Relaxed structures: BaMn2PAs

Films of BaMn2PAs with (100) faces were cut to different thicknesses. Each has the bulk's composition, and bare surfaces. The in-plane lattice was held at the bulk's, and all atoms relaxed.

The (100) surface of BaMn2PAs (I4mm), 3.8 Å film, spin-polarized, relaxed in PBEsol:
10
Lattice="12.914 0 0 0 3.789 0 0 0 14.8952" pbc="T T F"
As 2.153 1.894 5.294
Mn 3.459 0 5.764
P 10.609 1.894 6.911
Ba 0.249 0 7.164
Mn 3.255 1.894 7.409
Mn 9.712 0 7.487
Ba 6.706 1.894 7.732
P 4.152 0 7.984
Mn 9.916 1.894 9.131
As 8.61 0 9.601

The (100) surface of BaMn2PAs (I4mm), 5.7 Å film, spin-polarized, relaxed in PBEsol:
15
Lattice="12.914 0 0 0 3.789 0 0 0 16.7903" pbc="T T F"
As 2.137 1.894 6.448
Ba 6.367 1.894 6.357
P 10.945 1.894 6.603
Mn 3.426 0 6.659
Mn 9.806 0 6.755
Ba 0.074 0 8.395
P 4.813 0 8.395
As 8.087 0 8.395
Mn 3.566 1.894 8.395
Mn 9.559 1.894 8.395
Mn 9.806 0 10.035
Mn 3.426 0 10.132
P 10.945 1.894 10.187
As 2.137 1.894 10.343
Ba 6.367 1.894 10.433

The (100) surface of BaMn2PAs (I4mm), 7.6 Å film, spin-polarized, relaxed in PBEsol:
20
Lattice="12.914 0 0 0 3.789 0 0 0 18.6855" pbc="T T F"
As 2.399 1.894 6.291
P 10.555 1.894 6.435
Ba 6.55 1.894 6.628
Mn 3.643 0 6.718
Mn 9.508 0 6.824
Ba 12.908 0 7.7
Mn 3.56 1.894 8.421
Mn 9.627 1.894 8.521
P 4.791 0 8.643
As 8.195 0 8.787
As 1.738 1.894 9.899
P 11.248 1.894 10.042
Mn 3.17 0 10.164
Mn 10.017 0 10.264
Ba 6.451 1.894 10.985
Mn 3.051 1.894 11.862
Mn 10.1 1.894 11.967
Ba 0.093 0 12.058
P 4.098 0 12.25
As 8.856 0 12.395
